Relaxed structures: NaAuGe

In NaAuGe, one Au atom in 8 was replaced by Zn or Pd. All runs used one cell of 24 atoms, in which the atoms and the lattice relaxed.

NaAuGe (Imm2), relaxed in HSE06:
{"group": "Imm2", "cell": {"a": 4.447, "b": 7.27, "c": 7.577}, "sites": [["Au", "4d", 0, 0.2049, 0.5913], ["Ge", "4d", 0, 0.325, 0.2681], ["Na", "2a", 0, 0, 0.9977], ["Na", "2b", 0, 0.5, 0.8737]]}

Zn substituting for Au in NaAuGe (Imm2), 1 in 8, relaxed in r2SCAN:
24
Lattice="4.4274 -7.1863 -0.029 4.4274 7.1863 0.029 -4.4274 0.0299 7.561" pbc="T T T"
Au 2.221 -2.108 0.684
Au 6.634 -2.108 0.684
Au 2.21 2.107 0.704
Au 6.645 2.107 0.704
Ge 4.427 -4.887 2.032
Ge 4.427 -2.344 2.035
Ge 4.427 2.338 2.041
Ge 4.427 4.894 2.027
Na 2.267 -0.003 2.817
Na 6.587 -0.003 2.817
Na 2.198 -3.565 3.723
Na 2.23 3.622 3.752
Au 0 -1.406 4.427
Au 4.427 -1.472 4.482
Zn 0 1.356 4.476
Au 4.427 1.515 4.496
Ge -2.201 -1.226 5.802
Ge 2.201 -1.226 5.802
Ge -2.195 1.318 5.807
Ge 2.195 1.318 5.807
Na 0 -3.557 6.615
Na 0 3.621 6.652
Na 4.427 0.051 7.511
Na 0 0.026 7.555

Zn substituting for Au in NaAuGe (Imm2), 1 in 8, relaxed in PBEsol:
24
Lattice="4.4144 -7.2077 -0.0211 4.4144 7.2077 0.0211 -4.4144 0.0219 7.4971" pbc="T T T"
Na 4.414 -0.005 0.005
Au 2.213 -2.156 0.679
Au 6.616 -2.156 0.679
Au 2.205 2.155 0.699
Au 6.624 2.155 0.699
Ge 4.414 -4.899 2.016
Ge 4.414 -2.346 2.023
Ge 4.414 2.339 2.027
Ge 4.414 4.91 2.014
Na 2.253 -0.005 2.769
Na 6.576 -0.005 2.769
Na 2.191 -3.581 3.711
Na 2.224 3.627 3.732
Au 0 -1.375 4.397
Au 4.414 -1.442 4.444
Zn 0 1.33 4.435
Au 4.414 1.467 4.453
Ge -2.196 -1.241 5.76
Ge 2.196 -1.241 5.76
Ge -2.196 1.316 5.768
Ge 2.196 1.316 5.768
Na 0 -3.575 6.532
Na 0 3.621 6.562
Na 4.414 0.039 7.468

Zn substituting for Au in NaAuGe (Imm2), 1 in 8, relaxed in HSE06:
24
Lattice="4.4596 -7.2253 -0.0284 4.4596 7.2253 0.0284 -4.4596 0.0294 7.5862" pbc="T T T"
Na 4.46 -0.002 0.002
Au 2.237 -2.126 0.687
Au 6.682 -2.126 0.687
Au 2.229 2.129 0.708
Au 6.69 2.129 0.708
Ge 4.46 -4.895 2.023
Ge 4.46 -2.363 2.038
Ge 4.46 2.366 2.048
Ge 4.46 4.909 2.03
Na 2.286 -0.004 2.822
Na 6.634 -0.004 2.822
Na 2.215 -3.586 3.739
Na 2.245 3.639 3.768
Au 0 -1.425 4.443
Au 4.46 -1.475 4.497
Zn 0 1.367 4.492
Au 4.46 1.513 4.507
Ge -2.215 -1.223 5.821
Ge 2.215 -1.223 5.821
Ge -2.224 1.313 5.833
Ge 2.224 1.313 5.833
Na 0 -3.58 6.633
Na 0 3.642 6.673
Na 4.46 0.048 7.548

Pd substituting for Au in NaAuGe (Imm2), 1 in 8, relaxed in r2SCAN:
24
Lattice="4.4127 -7.26 -0.0183 4.4127 7.26 0.0183 -4.4127 0.0187 7.478" pbc="T T T"
Na 4.413 -0.004 0.005
Au 2.211 -2.146 0.676
Au 6.615 -2.146 0.676
Au 2.184 2.141 0.69
Au 6.642 2.141 0.69
Ge 4.413 -2.371 2.004
Ge 4.413 2.363 2.008
Ge 4.413 4.905 2.008
Ge 4.413 -4.938 2.094
Na 2.208 0.001 2.782
Na 6.618 0.001 2.782
Na 2.209 -3.609 3.727
Na 2.203 3.651 3.745
Au 0 -1.442 4.401
Au 4.413 -1.45 4.417
Pd 0 1.402 4.434
Au 4.413 1.498 4.443
Ge -2.2 -1.24 5.734
Ge 2.2 -1.24 5.734
Ge -2.15 1.318 5.716
Ge 2.15 1.318 5.716
Na 0 -3.606 6.521
Na 0 3.625 6.501
Na 4.413 0.04 7.444

Pd substituting for Au in NaAuGe (Imm2), 1 in 8, relaxed in PBEsol:
24
Lattice="4.3903 -7.2713 -0.0171 4.3903 7.2713 0.0171 -4.3903 0.0177 7.4236" pbc="T T T"
Na 4.39 -0.004 0.016
Au 2.199 -2.189 0.669
Au 6.582 -2.189 0.669
Au 2.172 2.184 0.684
Au 6.609 2.184 0.684
Ge 4.39 -2.372 1.995
Ge 4.39 2.361 1.999
Ge 4.39 4.919 2.001
Ge 4.39 -4.953 2.086
Na 2.193 0.003 2.74
Na 6.587 0.003 2.74
Na 2.197 -3.617 3.713
Na 2.194 3.654 3.73
Au 0 -1.413 4.37
Au 4.39 -1.422 4.382
Pd 0 1.385 4.404
Au 4.39 1.46 4.411
Ge -2.19 -1.249 5.699
Ge 2.19 -1.249 5.699
Ge -2.136 1.324 5.68
Ge 2.136 1.324 5.68
Na 0 -3.616 6.449
Na 0 3.631 6.433
Na 0 -7.228 7.385

Pd substituting for Au in NaAuGe (Imm2), 1 in 8, relaxed in HSE06:
24
Lattice="4.4411 -7.2966 -0.0159 4.4411 7.2966 0.0159 -4.4411 0.0163 7.4887" pbc="T T T"
Na 4.441 -0.006 0.01
Au 2.223 -2.165 0.68
Au 6.659 -2.165 0.68
Au 2.199 2.159 0.691
Au 6.683 2.159 0.691
Ge 4.441 -2.397 2.002
Ge 4.441 2.385 2.009
Ge 4.441 4.922 2.01
Ge 4.441 -4.955 2.099
Na 2.216 0.002 2.784
Na 6.666 0.002 2.784
Na 2.225 -3.63 3.74
Na 2.217 3.667 3.756
Au 4.441 -1.456 4.42
Au 0 -1.445 4.414
Pd 0 1.411 4.443
Au 4.441 1.497 4.451
Ge -2.217 -1.237 5.741
Ge 2.217 -1.237 5.741
Ge -2.163 1.312 5.72
Ge 2.163 1.312 5.72
Na 0 -3.626 6.528
Na 0 3.638 6.501
Na 4.441 0.038 7.46
